Computed properties of La2Pd2Pt4Ga (C2)

This crystal was built from La2Pt6Ga (C2/m) by replacing 33.3% of the Pt by Pd in an ordered pattern.

r2SCAN: meta-GGA DFT (VASP), gave the structure
PBEsol: plane-wave DFT (VASP), relaxed for itself
MACE-MPA-0: machine-learned potential, relaxed for itself

Computing times, on virtual CPUs of a shared Intel Xeon server
Method | k-points | One run
r2SCAN (VASP) | 6×6×5 | not given
r2SCAN (GPAW) | 6×6×5 | 32 min on 8 CPUs
PBEsol (VASP) | 6×6×5 | not given
rMS-RPBEl (VASP) | 6×6×5 | not given
MACE-MPA-0 | n/a | under 1 s on 1 CPU
One run is the wall time to compute the 9-atom cell from scratch, at fixed geometry with those k-points, plus any analysis of its bands, orbitals and charges, which differs between methods.

The density of states is a broadened average over interpolated bands, and can be 20% or more from the value at the Fermi level itself.

Property | r2SCAN | PBEsol | MACE-MPA-0
Formation energy (eV/atom) | −1.001 | −0.898 | −0.936
Volume per atom (Å³) | 19.12 | 18.58 | 19.59
Bulk modulus (GPa) | n/a | n/a | 124
Density of states within 0.4 eV of E_F (states/eV per atom) | 0.34 | 0.36 | n/a

It has no band gap in r2SCAN.

At 0 K, MACE-MPA-0 finds no imaginary vibration in a supercell of 72 atoms. Its r2SCAN energy of mixing from La2Pt6Ga and La2Pd6Ga in the C2/m structure is −16 meV/atom.

The crystal is monoclinic (C2). Its primitive cell in extended XYZ format, in Å:
9
Lattice="4.9226 -2.8685 -0.0024 4.9226 2.8685 -0.0024 -1.5082 0 6.0929" pbc="T T T"
Ga 4.923 2.844 -0.002
La 3.276 0.017 0.983
La 5.061 0.017 5.106
Pt 0.151 0.002 4.217
Pt 8.186 0.002 1.871
Pt 2.556 1.391 4.18
Pt 5.781 1.391 1.908
Pd 5.758 -1.398 1.928
Pd 2.579 -1.398 4.161